Relaxed structures: Ge3N4

In Ge3N4, one Ge atom in 12 (site 2 of 2) was replaced by Na, Rh or Re. All runs used one cell of 28 atoms, in which the atoms and the lattice relaxed.

Ge3N4 (P31c), relaxed in HSE06:
{"group": "P31c", "cell": {"a": 8.209, "c": 5.935}, "sites": [["Ge", "6c", 0.0824, 0.5712, 0.9994], ["Ge", "6c", 0.0858, 0.2533, 0.7039], ["N", "2a", 0, 0, 0.2031], ["N", "2b", "1/3", "2/3", 0.0582], ["N", "6c", 0.0041, 0.3201, 0.9579], ["N", "6c", 0.0443, 0.6563, 0.7274]]}

Na substituting for Ge (site 2 of 2) in Ge3N4 (P31c), 1 in 12, spin-polarized, relaxed in HSE06:
28
Lattice="-0.0182 -0.0051 5.9245 8.3989 -0.075 -0.0251 -4.2646 7.2787 0.0064" pbc="T T T"
Ge 1.382 3.771 0.02
Ge 0.172 6.714 0.013
Ge -1.717 4.089 0.107
N -0.076 4.88 0.282
Ge 1.832 0.741 1.131
N 0.092 0.01 1.215
Ge 7.053 1.101 1.23
Ge 3.855 5.385 1.222
N 5.481 0.195 1.349
N 1.703 2.57 1.384
N 5.388 4.327 1.358
N -1.422 7.133 2.336
N 7.005 2.233 2.696
N 2.918 4.901 2.757
Ge 4.447 0.5 2.86
Ge 5.557 3.342 2.919
Ge 2.456 3.114 2.978
N 4.102 2.292 3.232
Na -2.535 6.555 4.037
N 8.159 0.037 4.16
Ge -0.407 1.939 4.21
Ge 2.578 6.028 4.171
N 1.209 2.85 4.326
N 0.948 6.85 4.264
N -2.589 4.449 4.435
N 2.813 0.18 5.696
N 2.746 4.991 5.706
N -1.237 2.328 5.791

Na substituting for Ge (site 2 of 2) in Ge3N4 (P31c), 1 in 12, spin-polarized, relaxed in PBEsol:
28
Lattice="-0.0305 -0.0194 5.928 8.4085 -0.076 -0.0423 -4.2703 7.2895 -0.0022" pbc="T T T"
Ge 1.353 3.787 0.004
Ge 0.184 6.723 -0.015
Ge -1.771 4.087 0.083
N -0.115 4.901 0.285
Ge 1.834 0.747 1.096
N 0.101 -0.001 1.219
Ge 7.07 1.11 1.225
Ge 3.846 5.369 1.207
N 5.5 0.183 1.335
N 1.684 2.574 1.374
N 5.393 4.341 1.375
N -1.388 7.118 2.249
N 6.996 2.225 2.7
N 2.896 4.9 2.742
Ge 4.47 0.486 2.855
Ge 2.432 3.12 2.981
Ge 5.566 3.365 2.951
N 4.09 2.28 3.214
Na -2.513 6.52 3.958
N 8.215 0.005 4.164
Ge -0.412 1.871 4.221
Ge 2.628 6.055 4.165
N 0.957 6.843 4.247
N 1.193 2.831 4.327
N 5.703 4.375 4.441
N 2.832 0.247 5.622
N 2.707 4.99 5.702
N -1.231 2.323 5.806

Na substituting for Ge (site 2 of 2) in Ge3N4 (P31c), 1 in 12, spin-polarized, relaxed in r2SCAN:
28
Lattice="-0.0235 -0.0105 5.927 8.4015 -0.0763 -0.0325 -4.2671 7.2808 0.0036" pbc="T T T"
Ge 1.38 3.778 0.019
Ge 0.168 6.72 -0.004
Ge -1.728 4.092 0.101
N -0.083 4.886 0.286
Ge 1.839 0.742 1.116
N 0.095 0.01 1.211
Ge 7.053 1.101 1.222
Ge 3.857 5.38 1.215
N 5.478 0.196 1.342
N 1.705 2.571 1.38
N 5.394 4.329 1.365
N -1.424 7.136 2.327
N 7.011 2.23 2.692
N 2.909 4.903 2.747
Ge 4.449 0.494 2.859
Ge 5.566 3.345 2.928
Ge 2.452 3.115 2.98
N 4.103 2.29 3.237
Na -2.542 6.525 4.009
N 8.171 0.029 4.156
Ge -0.406 1.925 4.215
Ge 2.588 6.031 4.168
N 1.207 2.846 4.329
N 0.947 6.844 4.256
N 5.761 4.362 4.427
N 2.803 0.178 5.668
N 2.741 4.988 5.702
N -1.244 2.323 5.792

Rh substituting for Ge (site 2 of 2) in Ge3N4 (P31c), 1 in 12, spin-polarized, relaxed in HSE06:
28
Lattice="0.0049 -0.0466 5.9227 8.229 -0.0482 0.007 -4.1562 7.2349 -0.0596" pbc="T T T"
Ge 0.182 6.589 -0.045
Ge -1.624 4.103 0.081
N 0.034 4.805 0.377
Ge 1.701 0.643 1.119
N 8.217 -0.048 1.184
Ge 6.82 1.135 1.213
Ge 3.777 5.371 1.171
N 1.802 2.482 1.27
N 5.194 0.288 1.357
N 5.342 4.392 1.389
N 2.565 0.131 2.677
N 6.871 2.216 2.706
N 2.832 4.864 2.675
Ge 2.425 3.07 2.912
Ge 4.339 0.565 2.977
Ge 5.513 3.416 2.96
N 4.077 2.357 3.317
Rh -2.464 6.392 3.965
N 8.168 -0.001 4.111
Ge 2.666 5.995 4.108
Ge -0.351 1.833 4.166
N 1.022 6.832 4.249
N 1.201 2.818 4.258
N -2.249 4.587 4.355
N 2.794 4.905 5.611
N -1.567 7.007 5.635
N -1.267 2.271 5.709
Ge 1.451 3.667 5.874

Rh substituting for Ge (site 2 of 2) in Ge3N4 (P31c), 1 in 12, spin-polarized, relaxed in PBEsol:
28
Lattice="0.0043 -0.0436 5.94 8.2477 -0.0569 0.006 -4.1731 7.2606 -0.0555" pbc="T T T"
Ge 0.177 6.605 -0.035
Ge -1.628 4.128 0.09
N 0.039 4.819 0.413
Ge 1.706 0.644 1.112
N 8.233 -0.05 1.174
Ge 6.833 1.138 1.214
Ge 3.782 5.389 1.173
N 1.808 2.487 1.275
N 5.206 0.286 1.366
N 5.344 4.398 1.394
N 2.569 0.117 2.678
N 6.883 2.226 2.709
N 2.828 4.876 2.678
Ge 2.425 3.077 2.924
Ge 4.35 0.564 2.991
Ge 5.514 3.425 2.973
N 4.076 2.359 3.357
Rh -2.483 6.412 3.968
N 8.192 -0.003 4.105
Ge 2.668 6.014 4.116
Ge -0.36 1.846 4.179
N 1.198 2.828 4.274
N 1.019 6.854 4.271
N -2.242 4.612 4.364
N 2.803 4.918 5.62
N -1.277 2.29 5.725
N -1.589 6.993 5.661
Ge 1.452 3.68 5.894

Rh substituting for Ge (site 2 of 2) in Ge3N4 (P31c), 1 in 12, spin-polarized, relaxed in r2SCAN:
28
Lattice="0.0041 -0.044 5.9306 8.2372 -0.0527 0.0057 -4.1642 7.2493 -0.0558" pbc="T T T"
Ge 0.175 6.603 -0.038
Ge -1.627 4.105 0.087
N 0.031 4.815 0.393
Ge 1.703 0.65 1.113
N 8.228 -0.051 1.185
Ge 6.829 1.132 1.215
Ge 3.78 5.381 1.173
N 1.801 2.491 1.276
N 5.202 0.285 1.362
N 5.343 4.393 1.392
N 2.571 0.12 2.664
N 6.883 2.222 2.704
N 2.829 4.875 2.678
Ge 2.424 3.08 2.92
Ge 4.341 0.562 2.982
Ge 5.516 3.415 2.965
N 4.076 2.357 3.333
Rh -2.475 6.397 3.963
N 8.168 0.002 4.118
Ge 2.662 6.008 4.113
Ge -0.354 1.842 4.173
N 1.199 2.827 4.268
N 1.013 6.839 4.259
N -2.244 4.586 4.361
N 2.799 4.915 5.617
N -1.57 7.036 5.64
N -1.274 2.275 5.717
Ge 1.451 3.681 5.886

Re substituting for Ge (site 2 of 2) in Ge3N4 (P31c), 1 in 12, spin-polarized, relaxed in HSE06 (doubtful: two programs disagree under PBEsol):
28
Lattice="-0.0368 -0.0125 5.9369 8.2464 -0.0184 -0.0512 -4.1391 7.2119 0.0105" pbc="T T T"
Ge -1.639 4.095 0.107
N 0.011 4.842 0.378
Ge 1.711 0.666 1.072
Ge 6.854 1.156 1.204
Ge 3.78 5.373 1.195
N 5.223 0.322 1.292
N 1.763 2.503 1.302
N -4.134 7.201 1.273
N 5.363 4.415 1.389
N 2.639 0.064 2.556
N 6.857 2.194 2.726
N 2.824 4.888 2.702
Ge 4.362 0.596 2.904
Ge 2.4 3.096 2.94
Ge 5.511 3.417 2.957
N 4.059 2.37 3.284
Re -2.443 6.43 3.965
Ge 2.663 6.023 4.141
N 8.181 0.024 4.199
Ge -0.372 1.837 4.252
N 1.179 2.841 4.299
N 1.023 6.86 4.273
N -2.291 4.579 4.378
N -1.599 7.142 5.585
N 2.757 4.941 5.652
N -1.274 2.309 5.789
Ge 1.391 3.725 5.911
Ge 0.157 6.618 5.89

Re substituting for Ge (site 2 of 2) in Ge3N4 (P31c), 1 in 12, spin-polarized, relaxed in PBEsol (doubtful: two programs disagree under PBEsol):
28
Lattice="-0.0472 -0.0054 5.9489 8.2661 -0.0199 -0.0655 -4.1502 7.2389 0.0264" pbc="T T T"
Ge -1.642 4.116 0.127
N 0.014 4.865 0.419
Ge 1.705 0.675 1.048
Ge 6.862 1.161 1.197
Ge 3.785 5.394 1.198
N 5.224 0.334 1.282
N 1.762 2.515 1.31
N -4.156 7.229 1.291
N 5.376 4.442 1.4
N 2.644 0.048 2.539
N 6.861 2.198 2.728
N 2.814 4.906 2.701
Ge 4.371 0.603 2.903
Ge 2.396 3.108 2.953
Ge 5.513 3.43 2.969
N 4.057 2.377 3.321
Re -2.456 6.457 3.96
Ge 2.667 6.047 4.144
N -0.046 0.039 4.251
Ge -0.378 1.848 4.273
N 1.171 2.861 4.315
N 1.024 6.891 4.292
N -2.277 4.618 4.39
N -1.63 7.159 5.569
N 2.761 4.958 5.655
N -1.29 2.33 5.808
Ge 1.382 3.751 5.93
Ge 0.143 6.647 5.908

Re substituting for Ge (site 2 of 2) in Ge3N4 (P31c), 1 in 12, spin-polarized, relaxed in r2SCAN (doubtful: two programs disagree under PBEsol):
28
Lattice="-0.0389 -0.0088 5.9439 8.2541 -0.02 -0.054 -4.1443 7.2237 0.0163" pbc="T T T"
Ge -1.641 4.097 0.114
N 0.01 4.851 0.396
Ge 1.708 0.672 1.068
Ge 6.857 1.156 1.203
Ge 3.783 5.382 1.198
N 5.223 0.326 1.293
N 1.766 2.511 1.308
N -4.143 7.214 1.28
N 5.365 4.419 1.393
N 2.641 0.055 2.549
N 6.867 2.2 2.724
N 2.819 4.9 2.703
Ge 4.362 0.596 2.908
Ge 2.4 3.106 2.948
Ge 5.515 3.418 2.962
N 4.06 2.372 3.304
Re -2.446 6.438 3.97
Ge 2.664 6.036 4.145
N 8.193 0.025 4.2
Ge -0.373 1.844 4.259
N 1.177 2.853 4.308
N 1.02 6.869 4.284
N -2.28 4.587 4.383
N -1.609 7.16 5.587
N 2.763 4.95 5.656
N -1.284 2.313 5.795
Ge 1.391 3.739 5.922
Ge 0.151 6.633 5.904
